Relaxed structures from a DFT study of As on Mg's site in MgO (Fm-3m)

They can include metastable forms and reference structures, such as a clean host or a free molecule. Learned potentials proposed many of the starting structures, and made any amorphous part.

A periodic cell (AsMg38O39, charge -2, net moment 1 μB), relaxed in HSE06:
78
Lattice="-6.306 4.204 6.306 -6.306 -6.306 4.204 6.306 4.204 6.306" pbc="T T T"
As -0.479 0.079 0.559
O -2.13 -2.115 2.116
Mg -2.25 0.051 2.204
O 0.359 -0.101 2.394
Mg -4.234 -4.25 4.19
O -4.17 -2.058 4.184
Mg -2.099 -2.106 4.186
Mg -4.227 0.018 4.236
O -2.098 0.018 4.206
O -4.22 2.106 4.218
Mg -2.117 2.136 4.222
O -0.003 2.109 4.198
Mg 2.118 2.095 4.188
Mg 0.048 0.003 4.269
Mg -6.329 -4.206 6.28
O -4.178 -4.199 6.282
O -6.322 -2.112 6.293
Mg -4.201 -2.123 6.266
O -2.105 -2.108 6.257
Mg -6.299 -0.099 6.316
O -4.166 -0.043 6.296
Mg -2.101 0.005 6.295
O 0.004 0.01 6.287
O -6.27 1.786 6.278
Mg -4.258 2.147 6.313
O -2.074 2.084 6.29
Mg 0.005 2.087 6.298
O 2.08 2.079 6.303
O -3.986 4.203 6.303
O -4.27 -2.117 8.318
Mg -2.067 -2.112 8.311
O -8.386 -2.089 8.398
Mg -6.312 -2.115 8.376
Mg 0.006 -0.051 8.426
Mg -8.405 -0.008 8.408
O -6.299 -0.029 8.431
Mg -4.184 -0.024 8.387
O -2.086 0.001 8.378
Mg -6.278 2.087 8.369
O -4.146 2.055 8.391
Mg -2.074 2.08 8.39
O 0.008 2.139 8.35
Mg 2.087 2.087 8.401
Mg -4.075 4.195 8.368
O -2.05 4.199 8.412
Mg 0.006 4.216 8.403
O 2.073 4.221 8.405
O -2.401 -2.146 10.203
O 0.072 0.283 10.409
Mg -8.35 -2.102 10.488
O -6.304 -2.103 10.489
Mg -4.283 -2.109 10.456
O -8.38 0.016 10.501
Mg -6.297 0.011 10.492
O -4.216 0.014 10.498
Mg -2.084 -0.016 10.52
O -6.301 2.081 10.517
Mg -4.189 2.118 10.484
O -2.11 2.112 10.496
Mg 0.004 2.175 10.47
Mg -2.079 4.208 10.525
O 0.006 4.183 10.477
O -2.085 6.282 10.469
O -4.118 4.213 10.572
Mg -0.003 6.356 10.576
Mg -8.383 -0.003 12.587
O -6.301 -0.02 12.581
Mg -4.238 0.042 12.613
Mg -6.292 2.095 12.562
O -4.209 2.114 12.59
Mg -2.136 2.109 12.613
Mg -4.184 4.196 12.622
O -2.108 4.178 12.627
Mg -2.062 6.319 12.6
O -2.203 0.088 12.688
O -6.308 2.099 14.512
O -4.194 4.195 14.703
Mg -4.269 2.103 14.779

A periodic cell (AsMg38O39, charge -3), relaxed in HSE06:
78
Lattice="-6.306 4.204 6.306 -6.306 -6.306 4.204 6.306 4.204 6.306" pbc="T T T"
O -2.06 -2.078 2.105
Mg -2.059 0.034 2.103
O 0.016 0.019 2.246
Mg -4.334 -4.342 4.17
O -4.164 -2.095 4.204
Mg -2.093 -2.123 4.193
Mg -4.146 -0.023 4.24
O -2.055 -0.037 4.24
Mg 0.03 -0.004 4.22
Mg -2.056 2.073 4.236
O 0.029 2.1 4.224
Mg 2.122 2.078 4.219
O -4.051 1.975 4.284
Mg -6.304 -4.244 6.299
O -4.181 -4.21 6.31
Mg -4.19 -2.141 6.284
O -2.079 -2.118 6.319
O -4.16 -0.072 6.324
Mg -2.099 0 6.332
O 0.029 -0.013 6.321
O -2.009 2.072 6.319
Mg 0.039 2.084 6.301
O 2.1 2.086 6.309
Mg -4.234 2.169 6.313
Mg -1.969 4.21 6.332
O 0.031 4.164 6.289
O -6.278 -2.084 6.364
Mg -6.281 -0.092 6.361
O -6.243 1.79 6.392
O -3.846 4.169 6.388
Mg 2.031 4.227 6.364
O 3.906 4.266 6.473
O -8.334 -2.106 8.397
Mg -6.281 -2.122 8.408
O -4.227 -2.12 8.401
Mg -2.236 -2.066 8.436
Mg -8.362 0.029 8.4
Mg -4.223 0.035 8.406
O -2.206 0.121 8.383
Mg -0.015 0.16 8.417
O -4.208 2.135 8.414
Mg -2.116 2.144 8.403
O 0.033 2.14 8.394
Mg 2.164 2.122 8.405
Mg -6.283 2.179 8.357
Mg -4.227 4.216 8.358
Mg 0.023 4.194 8.428
O -6.284 -0.043 8.458
O -2.042 4.197 8.457
O 2.071 4.199 8.485
As -0.09 -1.951 9.482
O -8.36 0.025 10.492
Mg -6.284 0.006 10.484
O -4.224 0.037 10.501
Mg -2.067 -0.03 10.517
O -6.286 2.104 10.493
Mg -4.159 2.11 10.486
O -2.089 2.146 10.482
Mg 0.016 2.18 10.529
O -4.186 4.216 10.515
Mg -2.106 4.205 10.532
O 0.022 4.173 10.524
O -2.118 6.266 10.498
Mg 0.017 6.171 10.614
O -0.049 0.303 10.677
O -6.319 -0.131 12.467
Mg -6.287 2.098 12.486
O -4.059 2.136 12.485
Mg -8.371 -0.023 12.599
Mg -2.061 2.087 12.587
Mg -4.139 4.192 12.623
O -2.073 4.186 12.617
Mg -1.948 6.469 12.599
Mg -4.236 0.049 12.683
O -2.098 0.013 12.666
O -5.753 1.542 14.15
O -4.116 4.257 14.689
Mg -4.046 2.106 14.781

A periodic cell (AsMg38O39, charge +3), relaxed in DD-RSH-CAM:
78
Lattice="-6.306 4.204 6.306 -6.306 -6.306 4.204 6.306 4.204 6.306" pbc="T T T"
O 0.001 -0.001 1.831
O -2.089 -2.09 2.084
Mg -2.144 0 2.138
Mg -4.16 -4.166 4.198
O -4.227 -2.111 4.2
Mg -2.108 -2.1 4.188
Mg -4.196 0.01 4.204
O -2.077 -0.004 4.192
O -4.214 2.114 4.214
Mg -2.102 2.099 4.201
O 0.001 2.07 4.193
Mg 2.104 2.099 4.201
Mg 0.001 0.008 4.306
Mg -6.305 -4.175 6.341
O -4.214 -4.22 6.287
O -6.305 -2.137 6.276
Mg -4.195 -2.116 6.297
O -2.077 -2.103 6.309
Mg -6.305 -0.108 6.311
O -4.227 0.006 6.301
Mg -2.108 -0.006 6.314
O 0.001 -0.028 6.334
Mg -4.16 2.06 6.304
O -2.109 2.121 6.306
Mg 0.001 2.096 6.312
O 2.111 2.12 6.306
O -6.305 2.367 6.304
O -4.468 4.202 6.302
O 0.001 4.202 6.301
O -8.416 -2.109 8.423
Mg -6.305 -2.115 8.399
O -4.195 -2.109 8.424
Mg -2.144 -2.106 8.364
Mg -8.407 -0.003 8.403
O -6.304 0.003 8.373
Mg -4.201 -0.004 8.403
O -2.089 -0.016 8.417
Mg 0.001 0.038 8.372
Mg -6.305 2.06 8.436
O -4.215 2.114 8.39
Mg -2.102 2.102 8.404
O 0.001 2.094 8.433
Mg 2.104 2.102 8.404
Mg -4.16 4.204 8.444
O -2.109 4.207 8.383
Mg 0.001 4.213 8.407
O 2.111 4.207 8.383
Mg -8.305 -2.104 10.505
Mg -4.305 -2.104 10.506
O -1.835 -2.103 10.506
O 0.001 -0.268 10.504
O -8.415 -0.022 10.501
Mg -6.306 0.001 10.494
O -4.196 -0.022 10.502
Mg -2.145 0.038 10.504
O -6.305 2.126 10.474
Mg -4.195 2.105 10.494
O -2.077 2.092 10.506
Mg 0.001 2.207 10.495
O -4.227 4.201 10.498
Mg -2.109 4.213 10.51
O 0.001 4.236 10.53
O -2.09 6.317 10.52
Mg 0.001 6.274 10.466
Mg -6.305 2.09 12.503
Mg -8.408 -0.001 12.606
O -6.305 0.028 12.613
Mg -4.202 -0.001 12.607
O -2.089 -0.015 12.593
O -4.226 2.101 12.615
Mg -2.108 2.089 12.602
Mg -4.196 4.198 12.619
O -2.077 4.211 12.607
Mg -2.144 6.265 12.61
Mg -4.161 2.099 14.669
O -4.214 4.189 14.723
O -6.305 2.1 14.977
As -6.305 2.1 16.811

A periodic cell (AsMg38O39, charge +2, net moment 1 μB), relaxed in DD-RSH-CAM:
78
Lattice="-6.306 4.204 6.306 -6.306 -6.306 4.204 6.306 4.204 6.306" pbc="T T T"
O 0.001 -0.004 1.986
O -2.093 -2.096 2.089
Mg -2.141 -0.001 2.135
Mg -4.162 -4.169 4.199
O -4.215 -2.109 4.2
Mg -2.103 -2.101 4.197
Mg -4.201 0 4.202
O -2.089 -0.003 4.195
O -4.211 2.108 4.208
Mg -2.1 2.099 4.202
O 0.001 2.084 4.197
Mg 2.102 2.099 4.202
Mg 0.001 0.002 4.261
Mg -6.305 -4.176 6.341
O -4.211 -4.214 6.293
O -6.305 -2.126 6.29
Mg -4.202 -2.106 6.299
O -2.09 -2.103 6.306
Mg -6.305 -0.063 6.305
O -4.214 0.003 6.301
Mg -2.102 -0.004 6.303
O 0.001 -0.014 6.322
Mg -4.163 2.063 6.302
O -2.105 2.11 6.305
Mg 0.001 2.102 6.303
O 2.107 2.111 6.305
O -6.305 2.21 6.299
O 0.001 4.202 6.302
O -8.41 -2.107 8.414
Mg -6.305 -2.105 8.406
O -4.199 -2.107 8.414
Mg -2.141 -2.105 8.366
Mg -8.407 -0.004 8.403
O -6.306 0.001 8.388
Mg -4.204 -0.005 8.403
O -2.094 -0.01 8.412
Mg 0 0.038 8.373
Mg -6.304 2.06 8.434
O -4.21 2.108 8.396
Mg -2.1 2.103 8.404
O 0.002 2.097 8.42
Mg 2.103 2.103 8.404
Mg -4.163 4.203 8.441
O -2.105 4.205 8.393
Mg 0.001 4.204 8.402
O 2.107 4.206 8.393
O -10.622 -2.104 10.505
Mg -8.349 -2.104 10.506
Mg -4.262 -2.104 10.506
O -1.989 -2.104 10.506
O 0.001 -0.112 10.507
O -8.41 -0.012 10.502
Mg -6.304 -0.004 10.504
O -4.199 -0.012 10.502
Mg -2.141 0.035 10.505
O -6.305 2.112 10.484
Mg -4.202 2.103 10.504
O -2.089 2.096 10.506
Mg 0.001 2.162 10.502
O -4.214 4.201 10.501
Mg -2.103 4.204 10.508
O 0.001 4.224 10.518
O -2.093 6.312 10.514
Mg 0.001 6.274 10.466
Mg -6.305 2.096 12.546
Mg -8.406 -0.001 12.605
O -6.305 0.014 12.61
Mg -4.204 -0.001 12.605
O -2.093 -0.01 12.599
O -4.215 2.101 12.612
Mg -2.103 2.098 12.605
Mg -4.201 4.2 12.609
O -2.089 4.207 12.607
Mg -2.141 6.267 12.608
Mg -4.163 2.099 14.672
O -4.211 4.194 14.718
O -6.305 2.103 14.82
As -6.305 2.1 16.811

A periodic cell (AsMg38O39, charge +1), relaxed in DD-RSH-CAM:
78
Lattice="-6.306 4.204 6.306 -6.306 -6.306 4.204 6.306 4.204 6.306" pbc="T T T"
O -2.096 -2.097 2.092
Mg -2.139 -0.001 2.132
O 0 -0.001 2.112
Mg -4.166 -4.174 4.198
O -4.204 -2.102 4.197
Mg -2.101 -2.099 4.201
Mg -4.204 -0.003 4.204
O -2.101 0.001 4.201
Mg 0.002 0.003 4.232
O -4.208 2.106 4.206
Mg -2.099 2.102 4.204
O 0.001 2.1 4.201
Mg 2.101 2.101 4.203
Mg -6.305 -4.17 6.336
O -4.208 -4.211 6.295
O -6.305 -2.106 6.3
Mg -4.204 -2.102 6.298
O -2.102 -2.106 6.297
Mg -6.305 -0.034 6.306
O -4.202 -0.005 6.304
Mg -2.1 -0.006 6.3
O 0.001 -0.003 6.303
O -6.306 2.073 6.305
Mg -4.169 2.068 6.303
O -2.097 2.098 6.304
Mg 0.001 2.103 6.299
O 2.101 2.099 6.304
Mg -2.066 4.202 6.302
O 0.001 4.201 6.301
Mg 2.068 4.202 6.302
O -8.403 -2.106 8.402
Mg -6.305 -2.101 8.406
O -4.205 -2.106 8.403
Mg -2.134 -2.105 8.368
Mg -8.405 -0.006 8.404
O -6.306 -0.005 8.405
Mg -4.207 -0.005 8.403
O -2.097 -0.008 8.41
Mg 0 0.029 8.37
Mg -6.304 2.065 8.434
O -4.207 2.107 8.399
Mg -2.097 2.103 8.403
O 0.002 2.101 8.404
Mg 2.1 2.103 8.403
Mg -4.165 4.204 8.436
O -2.096 4.205 8.406
Mg 0.001 4.199 8.401
O 2.1 4.205 8.405
O -10.482 -2.103 10.508
O -2.119 -2.102 10.508
As -0.003 -2.1 10.512
O -8.402 0 10.503
Mg -6.304 -0.005 10.509
O -4.206 -0.001 10.503
Mg -2.137 0.034 10.504
O 0 0.016 10.507
O -6.306 2.103 10.501
Mg -4.205 2.105 10.507
O -2.102 2.103 10.503
Mg 0 2.133 10.501
O -4.202 4.205 10.507
Mg -2.099 4.201 10.51
O 0.002 4.205 10.507
O -2.096 6.31 10.513
Mg 0.001 6.274 10.474
Mg -8.403 -0.002 12.604
O -6.305 -0.002 12.605
Mg -4.207 -0.002 12.605
O -2.097 -0.008 12.601
Mg -6.305 2.096 12.574
O -4.202 2.098 12.604
Mg -2.101 2.102 12.604
Mg -4.204 4.197 12.606
O -2.103 4.198 12.61
Mg -2.135 6.269 12.61
O -6.306 2.102 14.68
Mg -4.17 2.099 14.678
O -4.209 4.196 14.715

A periodic cell (AsMg38O39, net moment 1 μB), relaxed in DD-RSH-CAM:
78
Lattice="-6.306 4.204 6.306 -6.306 -6.306 4.204 6.306 4.204 6.306" pbc="T T T"
O -2.109 -2.094 2.082
Mg -2.171 -0.003 2.07
O -0.002 -0.005 2.134
Mg -4.141 -4.231 4.193
O -4.2 -2.112 4.195
Mg -2.104 -2.093 4.193
Mg -4.207 -0.002 4.208
O -2.111 -0.004 4.188
Mg -0.002 -0.004 4.212
O -4.202 2.109 4.206
Mg -2.092 2.091 4.193
O -0.002 2.091 4.185
Mg 2.087 2.091 4.193
Mg -6.308 -4.191 6.312
O -4.201 -4.218 6.285
O -6.308 -2.11 6.28
Mg -4.206 -2.107 6.284
O -2.112 -2.105 6.302
Mg -6.309 -0.02 6.297
O -4.199 0.002 6.297
Mg -2.104 -0.017 6.299
O -0.003 -0.021 6.3
O -6.308 2.052 6.298
Mg -4.143 2.121 6.299
O -2.054 2.059 6.301
Mg -0.002 2.068 6.296
O 2.05 2.059 6.301
O -8.361 -2.11 8.36
Mg -6.308 -2.104 8.369
O -4.256 -2.11 8.36
Mg -2.167 -2.107 8.422
Mg -8.397 -0.002 8.392
O -6.308 0.005 8.392
Mg -4.219 -0.002 8.392
O -2.109 -0.015 8.41
Mg -0.003 0.008 8.384
Mg -6.308 2.083 8.413
O -4.201 2.11 8.389
Mg -2.091 2.096 8.406
O -0.003 2.088 8.407
Mg 2.086 2.096 8.406
Mg -4.14 4.202 8.376
O -2.054 4.204 8.439
Mg -0.002 4.199 8.43
O 2.049 4.204 8.438
O -10.176 -2.107 10.501
Mg -8.289 -2.106 10.501
O -6.309 -2.106 10.501
Mg -4.328 -2.106 10.501
O -2.441 -2.105 10.501
As 0 -2.102 10.508
O -8.36 0.036 10.497
Mg -6.308 0.026 10.503
O -4.257 0.036 10.497
Mg -2.17 -0.027 10.5
O -0.003 0.039 10.503
O -6.308 2.117 10.496
Mg -4.207 2.111 10.499
O -2.111 2.092 10.501
Mg -0.003 2.115 10.502
O -4.2 4.2 10.494
Mg -2.104 4.203 10.514
O -0.002 4.205 10.518
O -2.109 6.313 10.512
Mg -0.002 6.29 10.489
Mg -8.397 0.004 12.605
O -6.309 0.004 12.613
Mg -4.22 0.004 12.605
O -2.11 -0.015 12.592
Mg -6.309 2.098 12.586
O -4.199 2.099 12.609
Mg -2.104 2.096 12.591
Mg -4.207 4.187 12.605
O -2.112 4.206 12.603
Mg -2.168 6.325 12.605
O -6.309 2.101 14.658
Mg -4.144 2.097 14.729
O -4.201 4.189 14.716

A periodic cell (AsMg38O39, charge -1), relaxed in DD-RSH-CAM:
78
Lattice="-6.306 4.204 6.306 -6.306 -6.306 4.204 6.306 4.204 6.306" pbc="T T T"
O -2.134 -2.134 2.103
Mg -2.158 -0.012 2.085
O -0.159 -0.142 2.296
O -4.204 -2.103 4.207
Mg -2.091 -2.08 4.194
Mg -4.217 -0.002 4.206
O -2.136 0.003 4.227
O -4.208 2.076 4.175
Mg -2.114 2.096 4.202
O 0.008 2.113 4.207
Mg 2.142 2.143 4.249
Mg -4.114 -4.13 4.251
Mg -0.018 -0.002 4.25
As -5.924 -5.922 4.586
O -3.991 4.049 6.152
O -6.293 -2.102 6.3
Mg -4.156 -2.08 6.34
O -2.088 -2.085 6.284
Mg -6.308 -0.049 6.31
O -4.19 -0.026 6.311
Mg -2.106 -0.009 6.309
O 0.01 0.017 6.279
O -6.283 1.891 6.334
Mg -4.217 2.056 6.295
O -2.068 2.071 6.303
Mg 0.003 2.094 6.306
O 2.083 2.086 6.31
Mg -2.044 4.182 6.285
Mg 2.05 4.205 6.309
Mg -6.259 -4.125 6.385
O -4.093 -4.111 6.412
O -8.372 -2.109 8.37
Mg -6.302 -2.092 8.411
O -4.227 -2.082 8.419
Mg -8.416 -0.014 8.396
O -6.31 -0.025 8.436
Mg -4.208 -0.007 8.412
O -2.134 0.001 8.385
Mg -0.016 -0.022 8.359
Mg -6.32 2.059 8.391
O -4.203 2.129 8.407
Mg -2.1 2.098 8.403
O -0.004 2.13 8.374
Mg 2.089 2.093 8.396
O -2.089 4.223 8.418
Mg -0.003 4.217 8.422
O 2.07 4.199 8.428
Mg -2.03 -2.084 8.483
Mg -4.112 4.261 8.486
O -0.167 0.195 10.355
O -6.311 -2.103 10.507
O -2.314 -2.082 10.535
O -8.397 0.003 10.515
Mg -6.309 0.006 10.514
O -4.233 0.029 10.511
Mg -2.157 -0.015 10.496
O -6.306 2.084 10.528
Mg -4.206 2.115 10.501
O -2.134 2.141 10.499
Mg -0.022 2.147 10.477
O -4.197 4.23 10.516
Mg -2.082 4.225 10.542
O -0.004 4.183 10.503
O -2.062 6.327 10.554
Mg 0.017 6.369 10.587
O -6.304 -0.018 12.596
Mg -4.222 -0.004 12.61
O -2.089 -0.001 12.609
Mg -6.302 2.095 12.571
O -4.182 2.101 12.583
Mg -2.108 2.093 12.594
Mg -4.189 4.212 12.611
O -2.116 4.18 12.618
Mg -2.033 6.369 12.634
Mg -8.36 0.041 12.652
O -6.283 2.12 14.512
Mg -4.219 2.085 14.666
O -4.208 4.197 14.735

A periodic cell (AsMg38O39, charge -2, net moment 1 μB), relaxed in DD-RSH-CAM:
78
Lattice="-6.306 4.204 6.306 -6.306 -6.306 4.204 6.306 4.204 6.306" pbc="T T T"
As -0.497 0.081 0.605
O -2.137 -2.125 2.121
Mg -2.278 0.058 2.227
O 0.378 -0.113 2.391
Mg -4.24 -4.252 4.192
O -4.173 -2.055 4.185
Mg -2.103 -2.113 4.186
Mg -4.237 0.017 4.245
O -2.102 0.019 4.206
O -4.225 2.109 4.222
Mg -2.119 2.143 4.221
O 0 2.107 4.193
Mg 2.123 2.096 4.184
Mg 0.056 0.001 4.26
Mg -6.324 -4.184 6.286
O -4.172 -4.197 6.28
O -6.323 -2.106 6.295
Mg -4.196 -2.123 6.268
O -2.102 -2.109 6.257
Mg -6.303 -0.098 6.317
O -4.164 -0.049 6.295
Mg -2.099 0.007 6.289
O 0.005 0.011 6.278
O -6.27 1.782 6.277
Mg -4.262 2.148 6.311
O -2.069 2.085 6.285
Mg 0.006 2.086 6.298
O 2.078 2.08 6.301
O -4.273 -2.116 8.316
Mg -2.061 -2.111 8.313
O 0.01 2.141 8.349
O -8.382 -2.086 8.401
Mg -6.31 -2.113 8.377
Mg 0.005 -0.054 8.428
Mg -8.409 -0.009 8.412
O -6.297 -0.03 8.432
Mg -4.178 -0.025 8.383
O -2.081 0.003 8.37
O -4.139 2.049 8.384
Mg -6.271 2.075 8.375
Mg -2.07 2.077 8.383
Mg 2.086 2.081 8.402
Mg -4.069 4.194 8.362
O -2.05 4.198 8.409
Mg 0.006 4.215 8.403
O 2.066 4.221 8.408
O -2.399 -2.144 10.195
Mg -4.277 -2.109 10.448
O 0.066 0.284 10.412
O -10.281 -2.103 10.506
Mg -8.345 -2.1 10.484
O -6.298 -2.104 10.486
O -8.378 0.014 10.503
Mg -6.296 0.01 10.492
O -4.216 0.014 10.496
Mg -2.091 -0.01 10.513
O -6.3 2.08 10.519
Mg -4.187 2.119 10.479
O -2.112 2.114 10.493
Mg 0.002 2.171 10.468
Mg -2.079 4.209 10.523
O 0.004 4.174 10.477
O -2.08 6.281 10.465
O -4.114 4.213 10.575
Mg -0.003 6.356 10.581
Mg -8.377 -0.003 12.585
O -6.298 -0.021 12.577
Mg -4.241 0.048 12.615
Mg -6.29 2.097 12.562
O -4.212 2.117 12.585
Mg -2.143 2.108 12.618
Mg -4.185 4.196 12.621
O -2.11 4.174 12.63
Mg -2.065 6.318 12.6
O -2.214 0.097 12.695
O -6.307 2.098 14.507
O -4.199 4.191 14.706
Mg -4.274 2.105 14.783

A periodic cell (AsMg38O39, charge -3), relaxed in DD-RSH-CAM:
78
Lattice="-6.306 4.204 6.306 -6.306 -6.306 4.204 6.306 4.204 6.306" pbc="T T T"
O -2.055 -2.072 2.103
Mg -2.057 0.036 2.099
O 0.015 0.02 2.257
Mg -4.337 -4.344 4.166
O -4.161 -2.088 4.205
Mg -2.09 -2.124 4.196
Mg -4.138 -0.024 4.242
O -2.051 -0.042 4.244
Mg 0.028 -0.007 4.223
Mg -2.053 2.065 4.239
O 0.027 2.098 4.225
Mg 2.116 2.071 4.22
O -4.035 1.962 4.295
Mg -6.306 -4.246 6.292
O -4.187 -4.215 6.306
Mg -4.194 -2.143 6.281
O -2.081 -2.121 6.321
O -4.161 -0.078 6.329
Mg -2.103 0.003 6.337
O 0.028 -0.009 6.323
O -2.005 2.073 6.324
Mg 0.039 2.089 6.299
O 2.094 2.088 6.311
Mg -4.236 2.172 6.311
Mg -1.969 4.21 6.333
O 0.031 4.163 6.287
O -6.28 -2.081 6.362
Mg -6.282 -0.092 6.365
O -6.243 1.787 6.393
O -3.844 4.172 6.384
Mg 2.031 4.227 6.368
O 3.906 4.271 6.467
O -8.332 -2.108 8.399
Mg -6.282 -2.123 8.406
O -4.233 -2.125 8.4
Mg -2.262 -2.067 8.43
Mg -8.359 0.034 8.401
Mg -4.226 0.041 8.409
O -2.217 0.13 8.389
Mg -0.019 0.185 8.412
O -4.214 2.139 8.413
Mg -2.124 2.146 8.405
O 0.033 2.147 8.395
Mg 2.169 2.124 8.406
Mg -6.283 2.184 8.358
Mg -4.231 4.216 8.354
Mg 0.023 4.193 8.428
O -6.284 -0.045 8.459
O -2.042 4.194 8.455
O 2.072 4.198 8.484
As -0.096 -1.954 9.426
O -8.352 0.026 10.491
Mg -6.283 0.007 10.487
O -4.228 0.039 10.503
Mg -2.072 -0.025 10.518
O -6.286 2.104 10.506
Mg -4.159 2.111 10.493
O -2.09 2.152 10.482
Mg 0.015 2.18 10.532
O -4.189 4.217 10.518
Mg -2.112 4.203 10.531
O 0.021 4.17 10.524
O -2.127 6.254 10.499
Mg 0.018 6.158 10.612
O -0.051 0.305 10.668
O -6.324 -0.14 12.462
Mg -6.287 2.099 12.503
O -4.049 2.141 12.481
Mg -8.371 -0.027 12.598
Mg -2.062 2.09 12.588
Mg -4.133 4.196 12.627
O -2.068 4.181 12.618
Mg -1.943 6.477 12.595
O -2.095 0.011 12.665
Mg -4.242 0.054 12.693
O -5.721 1.513 14.146
O -4.104 4.264 14.693
Mg -4.032 2.104 14.777

A periodic cell (AsMg38O39, charge -3), relaxed in r2SCAN:
78
Lattice="-6.306 4.204 6.306 -6.306 -6.306 4.204 6.306 4.204 6.306" pbc="T T T"
O -2.061 -2.076 2.105
Mg -2.06 0.036 2.102
O 0.015 0.02 2.245
Mg -4.327 -4.338 4.172
O -4.165 -2.095 4.203
Mg -2.092 -2.12 4.194
Mg -4.144 -0.024 4.241
O -2.052 -0.038 4.241
Mg 0.029 -0.002 4.22
Mg -2.054 2.072 4.236
O 0.028 2.1 4.224
Mg 2.117 2.077 4.218
O -4.041 1.967 4.289
Mg -6.305 -4.244 6.292
O -4.184 -4.208 6.308
Mg -4.192 -2.14 6.283
O -2.082 -2.119 6.32
O -4.16 -0.074 6.327
Mg -2.098 0.001 6.333
O 0.029 -0.01 6.321
O -2.006 2.073 6.323
Mg 0.041 2.085 6.303
O 2.101 2.087 6.31
Mg -4.233 2.168 6.312
Mg -1.968 4.21 6.334
O 0.032 4.165 6.29
O -6.28 -2.086 6.361
Mg -6.281 -0.094 6.361
O -6.242 1.789 6.397
O -3.847 4.172 6.389
Mg 2.031 4.23 6.366
O 3.912 4.267 6.465
O -8.329 -2.105 8.398
Mg -6.281 -2.122 8.409
O -4.231 -2.12 8.401
Mg -2.242 -2.066 8.438
Mg -8.361 0.031 8.4
Mg -4.226 0.036 8.407
O -2.208 0.122 8.387
Mg -0.017 0.162 8.427
O -4.209 2.135 8.415
Mg -2.119 2.144 8.404
O 0.034 2.143 8.393
Mg 2.165 2.122 8.405
Mg -6.284 2.179 8.358
Mg -4.228 4.216 8.358
Mg 0.023 4.193 8.429
O -6.286 -0.044 8.459
O -2.044 4.195 8.457
O 2.074 4.198 8.485
As -0.093 -1.968 9.467
O -8.361 0.027 10.491
Mg -6.285 0.007 10.486
O -4.226 0.039 10.501
Mg -2.072 -0.027 10.52
O -6.288 2.105 10.493
Mg -4.162 2.112 10.487
O -2.088 2.146 10.48
Mg 0.016 2.181 10.527
O -4.189 4.217 10.514
Mg -2.108 4.203 10.532
O 0.022 4.171 10.524
O -2.126 6.261 10.496
Mg 0.01 6.17 10.619
O -0.046 0.302 10.663
O -6.326 -0.136 12.465
Mg -6.295 2.106 12.486
O -4.053 2.142 12.479
Mg -8.373 -0.025 12.599
Mg -2.061 2.088 12.587
Mg -4.138 4.191 12.623
O -2.071 4.185 12.618
Mg -1.948 6.465 12.599
O -2.095 0.015 12.665
Mg -4.244 0.058 12.694
O -5.722 1.523 14.13
O -4.115 4.258 14.691
Mg -4.04 2.112 14.793

A periodic cell (AsMg38O39, charge -2, atomic moments summing to 0.7 μB), relaxed in r2SCAN:
78
Lattice="-6.306 4.204 6.306 -6.306 -6.306 4.204 6.306 4.204 6.306" pbc="T T T"
O -2.16 -2.148 2.085
Mg -2.23 -0.01 2.062
O -0.358 -0.101 2.409
Mg -4.227 -4.225 4.214
O -4.197 -2.091 4.19
Mg -2.118 -2.086 4.177
Mg -4.228 0.006 4.219
O -4.221 2.08 4.162
Mg -2.118 2.095 4.188
O 0.003 2.108 4.2
Mg 2.117 2.135 4.221
O -2.187 0.009 4.267
Mg -0.046 0.003 4.277
Mg -6.283 -4.213 6.275
O -6.291 -2.114 6.292
Mg -4.171 -2.097 6.306
O -2.097 -2.09 6.283
Mg -6.314 -0.103 6.316
O -4.2 -0.027 6.321
Mg -2.123 -0.008 6.316
O -0.004 0.01 6.291
O -6.344 1.782 6.275
Mg -4.248 2.118 6.294
O -2.079 2.08 6.303
Mg -0.004 2.088 6.3
O 2.074 2.084 6.291
O -4.104 -4.118 6.382
As -5.826 4.287 6.862
O -8.342 -2.117 8.319
Mg -6.3 -2.116 8.375
O -4.227 -2.09 8.398
Mg -0.007 -0.05 8.425
Mg -8.428 -0.023 8.388
O -6.313 -0.03 8.43
Mg -4.207 -0.007 8.408
O -2.113 -0.009 8.396
Mg -6.334 2.092 8.365
O -4.175 2.089 8.423
Mg -2.087 2.087 8.401
O -0.007 2.141 8.351
Mg 2.074 2.08 8.391
O -2.071 4.22 8.406
Mg -0.004 4.217 8.404
O 2.05 4.199 8.412
Mg -2.039 -2.101 8.471
Mg -4.06 4.254 8.506
O -10.198 -2.147 10.203
O -0.076 0.291 10.406
Mg -8.321 -2.108 10.459
O -6.305 -2.103 10.489
Mg -4.262 -2.102 10.487
O -2.321 -2.103 10.507
O -8.395 0.013 10.499
Mg -6.314 0.012 10.491
O -4.232 0.016 10.501
Mg -2.074 -0.045 10.495
O -6.311 2.081 10.517
Mg -4.207 2.099 10.492
O -2.136 2.147 10.49
Mg -0.004 2.179 10.471
O -4.207 4.222 10.513
Mg -2.079 4.223 10.541
O -0.006 4.185 10.477
O -2.087 6.31 10.522
Mg 0.002 6.356 10.576
Mg -8.375 0.041 12.613
O -6.311 -0.02 12.581
Mg -4.229 -0.003 12.587
O -2.129 0.004 12.588
Mg -6.321 2.093 12.562
O -4.202 2.096 12.562
Mg -2.104 2.079 12.572
Mg -4.204 4.208 12.602
O -2.14 4.159 12.602
Mg -2.048 6.351 12.617
O -6.304 2.099 14.511
Mg -4.239 2.092 14.617
O -4.221 4.204 14.684
